Relaxed structures: Sr2PtNiO6

In Sr2PtNiO6, one Sr atom in 6 was replaced by Na, Ba or La. All runs used one cell of 30 atoms, in which the atoms and the lattice relaxed.

Na substituting for Sr in Sr2PtNiO6 (R-3), 1 in 6, relaxed in PBEsol:
30
Lattice="-2.7697 1.5305 4.5127 2.7796 -4.7592 -0.0458 10.5629 6.1269 4.4052" pbc="T T T"
Ni 0.068 0.039 0.028
O 2.646 -2.998 0.78
Na 2.613 1.515 1.09
O 1.111 -0.791 1.393
Pt 2.735 -1.616 2.227
Pt 5.22 3.028 2.177
O 1.519 2.161 2.999
O 6.823 2.152 3.029
O 1.481 -2.778 3.269
Sr 5.322 -0.115 3.305
O 9.462 1.898 3.294
Sr 7.919 4.594 3.303
Sr -0.003 -0.034 3.376
O 4.122 1.964 3.43
O 8.033 -0.329 3.578
O 2.655 -0.325 3.732
Ni 2.549 1.446 4.44
Ni 7.952 1.41 4.402
O 7.922 3.157 5.234
O 2.64 3.198 5.268
O 6.475 0.943 5.546
Sr 10.606 2.95 5.509
O 9.079 5.648 5.505
O 1.057 1.101 5.581
Sr 5.24 3.007 5.562
O 9.115 0.709 5.781
O 3.77 0.85 5.825
Pt 7.899 4.549 6.671
O 9.431 3.598 7.514
O 7.831 5.935 8.098

Na substituting for Sr in Sr2PtNiO6 (R-3), 1 in 6, relaxed in r2SCAN:
30
Lattice="-2.7741 1.5329 4.5198 2.784 -4.7667 -0.0459 10.6227 6.1615 4.4301" pbc="T T T"
Ni 0.065 0.038 0.027
O 2.673 -3.013 0.789
Na 2.614 1.516 1.09
O 1.127 -0.775 1.383
Pt 2.749 -1.612 2.234
Pt 5.246 3.043 2.188
O 1.532 2.167 3.018
O 6.852 2.165 3.061
O 1.485 -2.767 3.295
Sr 5.342 -0.108 3.316
O 9.499 1.932 3.322
Sr 7.963 4.619 3.321
Sr 0.004 -0.03 3.384
O 4.132 1.986 3.439
O 8.063 -0.3 3.586
O 2.666 -0.309 3.74
Ni 7.991 1.428 4.42
Ni 2.574 1.46 4.456
O 2.654 3.201 5.293
O 7.973 3.166 5.264
Sr 10.665 2.979 5.536
O 9.144 5.668 5.525
O 6.519 0.946 5.555
O 1.076 1.104 5.588
Sr 5.28 3.03 5.584
O 9.167 0.732 5.786
O 3.794 0.852 5.827
Pt 7.948 4.578 6.697
O 9.48 3.626 7.558
O 7.881 5.981 8.117

Ba substituting for Sr in Sr2PtNiO6 (R-3), 1 in 6, spin-polarized, relaxed in PBEsol:
30
Lattice="-2.7977 1.5459 4.5583 2.8076 -4.8072 -0.0462 10.719 6.2174 4.4702" pbc="T T T"
O 2.682 -3.075 0.77
O 3.99 -0.713 1.097
Ba 2.684 1.557 1.119
O 1.098 -0.776 1.369
Pt 2.679 -1.68 2.214
Pt 5.423 3.145 2.262
O 6.972 2.174 3.085
O 4.161 -2.527 3.209
O 1.459 -2.813 3.337
O 9.611 1.921 3.346
Sr -0.051 -0.062 3.39
Sr 5.425 -0.088 3.359
O 4.196 2.078 3.398
Sr 8.069 4.68 3.365
O 2.679 -0.181 3.501
O 8.154 -0.286 3.671
Ni 2.677 1.52 4.527
Ni 8.106 1.468 4.478
Ni 10.69 6.201 4.458
O 8.045 3.227 5.284
O 2.654 3.273 5.432
O 6.6 1.01 5.595
Sr 10.733 2.991 5.573
Sr 5.335 3.062 5.636
O 9.178 5.731 5.589
O 9.236 0.748 5.876
O 3.905 0.789 5.888
Pt 7.994 4.604 6.745
O 9.551 3.659 7.574
O 7.944 5.984 8.194

La substituting for Sr in Sr2PtNiO6 (R-3), 1 in 6, spin-polarized, relaxed in PBEsol:
30
Lattice="-2.7959 1.5449 4.5554 2.8059 -4.8042 -0.0462 10.5899 6.1425 4.4164" pbc="T T T"
O 2.87 -3.064 0.769
La 2.655 1.54 1.107
O 1.193 -0.611 1.378
Pt 2.662 -1.688 2.206
Pt 5.331 3.092 2.223
O 6.855 2.089 3.036
O 1.456 2.195 3.083
Sr 5.363 -0.122 3.333
O 4.065 1.938 3.293
O 9.512 1.865 3.313
Sr 7.96 4.617 3.32
Sr -0.056 -0.065 3.386
O 1.56 -2.76 3.487
O 8.02 -0.347 3.631
O 2.654 -0.299 3.679
Ni 8.004 1.41 4.434
Ni 10.558 6.124 4.403
Ni 2.616 1.485 4.5
O 7.953 3.168 5.239
O 2.466 3.23 5.331
O 6.478 0.947 5.527
Sr 10.602 2.917 5.517
O 1.079 1.016 5.628
Sr 5.244 3.009 5.596
O 9.086 5.697 5.56
O 9.137 0.701 5.831
O 3.719 0.678 5.877
Pt 7.889 4.543 6.699
O 9.476 3.614 7.52
O 7.868 5.922 8.168
